Relaxed structures: ZrNiCuSi2

Films of ZrNiCuSi2 with (100) faces were cut to different thicknesses. Each has the bulk's composition, and bare surfaces. The in-plane lattice was held at the bulk's, and all atoms relaxed.

The (100) surface of ZrNiCuSi2 (I-4m2), 3.7 Å film, relaxed in r2SCAN:
10
Lattice="9.913 0 0 0 3.7393 0 0 0 14.8585" pbc="T T F"
Cu 7.607 0 5.806
Si 9.044 1.87 5.911
Si 1.34 1.87 6.928
Zr 4.452 1.87 7.066
Ni 7.297 1.87 7.357
Ni 2.34 0 7.502
Zr 9.408 0 7.792
Si 6.297 0 7.93
Si 4.087 0 8.948
Cu 2.65 1.87 9.052

The (100) surface of ZrNiCuSi2 (I-4m2), 3.7 Å film, relaxed in PBEsol:
10
Lattice="9.9016 0 0 0 3.717 0 0 0 14.8585" pbc="T T F"
Cu 7.519 0 5.926
Si 8.976 1.859 5.945
Si 1.352 1.859 6.804
Zr 4.527 1.859 7.062
Ni 2.381 0 7.365
Ni 7.332 1.859 7.493
Zr 9.478 0 7.797
Si 6.303 0 8.054
Si 4.025 0 8.913
Cu 2.568 1.859 8.933

The (100) surface of ZrNiCuSi2 (I-4m2), 3.7 Å film, relaxed in r2SCAN+rVV10:
10
Lattice="9.8968 0 0 0 3.7293 0 0 0 14.8585" pbc="T T F"
Cu 7.558 0 5.857
Si 9.01 1.865 5.921
Si 1.349 1.865 6.862
Zr 4.474 1.865 7.057
Ni 2.352 0 7.45
Ni 7.3 1.865 7.409
Zr 9.422 0 7.801
Si 6.297 0 7.996
Si 4.061 0 8.938
Cu 2.61 1.865 9.002

The (100) surface of ZrNiCuSi2 (I-4m2), 5.6 Å film, relaxed in r2SCAN:
15
Lattice="9.913 0 0 0 3.7393 0 0 0 16.717" pbc="T T F"
Si 1.171 1.87 6.287
Si 8.764 1.87 6.372
Cu 7.474 0 6.496
Ni 2.379 0 6.655
Zr 4.984 1.87 6.782
Si 3.814 0 8.358
Si 6.189 0 8.358
Zr 9.877 0 8.358
Cu 2.353 1.87 8.358
Ni 7.527 1.87 8.358
Zr 4.984 1.87 9.935
Ni 2.379 0 10.062
Cu 7.474 0 10.221
Si 8.764 1.87 10.345
Si 1.171 1.87 10.43

The (100) surface of ZrNiCuSi2 (I-4m2), 5.6 Å film, relaxed in PBEsol:
15
Lattice="9.9016 0 0 0 3.717 0 0 0 16.717" pbc="T T F"
Si 1.176 1.859 6.297
Si 8.753 1.859 6.392
Cu 7.451 0 6.495
Ni 2.393 0 6.648
Zr 4.97 1.859 6.784
Si 3.811 0 8.358
Si 6.173 0 8.358
Zr 9.873 0 8.358
Cu 2.348 1.859 8.358
Ni 7.52 1.859 8.358
Zr 4.97 1.859 9.933
Ni 2.393 0 10.069
Cu 7.451 0 10.222
Si 8.753 1.859 10.325
Si 1.176 1.859 10.42

The (100) surface of ZrNiCuSi2 (I-4m2), 5.6 Å film, relaxed in r2SCAN+rVV10:
15
Lattice="9.8968 0 0 0 3.7293 0 0 0 16.717" pbc="T T F"
Si 1.173 1.865 6.285
Si 8.749 1.865 6.37
Cu 7.455 0 6.499
Ni 2.381 0 6.653
Zr 4.973 1.865 6.775
Si 3.807 0 8.358
Si 6.176 0 8.358
Zr 9.863 0 8.358
Cu 2.348 1.865 8.358
Ni 7.518 1.865 8.358
Zr 4.973 1.865 9.942
Ni 2.381 0 10.064
Cu 7.455 0 10.218
Si 8.749 1.865 10.347
Si 1.173 1.865 10.432

The (100) surface of ZrNiCuSi2 (I-4m2), 7.4 Å film, relaxed in r2SCAN:
20
Lattice="9.913 0 0 0 3.7393 0 0 0 18.5754" pbc="T T F"
Si 1.368 1.87 6.346
Si 8.952 1.87 6.277
Cu 7.677 0 6.455
Ni 2.53 0 6.737
Zr 4.509 1.87 6.735
Si 6.028 0 8.13
Ni 7.404 1.87 8.093
Zr 0.08 0 8.367
Cu 2.333 1.87 8.548
Si 3.729 0 8.599
Cu 7.289 0 10.027
Si 8.685 1.87 9.976
Zr 5.036 1.87 10.208
Si 1.071 1.87 10.445
Ni 2.447 0 10.482
Zr 9.465 0 11.841
Ni 7.486 1.87 11.838
Cu 2.721 1.87 12.12
Si 6.324 0 12.229
Si 3.996 0 12.298

The (100) surface of ZrNiCuSi2 (I-4m2), 7.4 Å film, relaxed in PBEsol:
20
Lattice="9.9016 0 0 0 3.717 0 0 0 18.5754" pbc="T T F"
Si 1.364 1.859 6.343
Si 8.934 1.859 6.309
Cu 7.639 0 6.458
Ni 2.532 0 6.733
Zr 4.539 1.859 6.752
Ni 7.393 1.859 8.111
Si 6.025 0 8.153
Zr 0.071 0 8.368
Cu 2.33 1.859 8.531
Si 3.732 0 8.598
Cu 7.281 0 10.045
Si 8.683 1.859 9.978
Zr 5.021 1.859 10.208
Si 1.074 1.859 10.423
Ni 2.442 0 10.464
Zr 9.49 0 11.823
Ni 7.482 1.859 11.842
Cu 2.688 1.859 12.117
Si 6.314 0 12.233
Si 3.983 0 12.267

The (100) surface of ZrNiCuSi2 (I-4m2), 7.4 Å film, relaxed in r2SCAN+rVV10:
20
Lattice="9.8968 0 0 0 3.7293 0 0 0 18.5754" pbc="T T F"
Si 1.363 1.865 6.342
Si 8.931 1.865 6.281
Cu 7.65 0 6.461
Ni 2.528 0 6.734
Zr 4.515 1.865 6.732
Si 6.021 0 8.142
Ni 7.395 1.865 8.105
Zr 0.078 0 8.365
Cu 2.331 1.865 8.539
Si 3.725 0 8.595
Cu 7.279 0 10.037
Si 8.674 1.865 9.981
Zr 5.026 1.865 10.21
Si 1.072 1.865 10.433
Ni 2.447 0 10.47
Zr 9.463 0 11.843
Ni 7.476 1.865 11.841
Cu 2.701 1.865 12.115
Si 6.311 0 12.234
Si 3.982 0 12.294
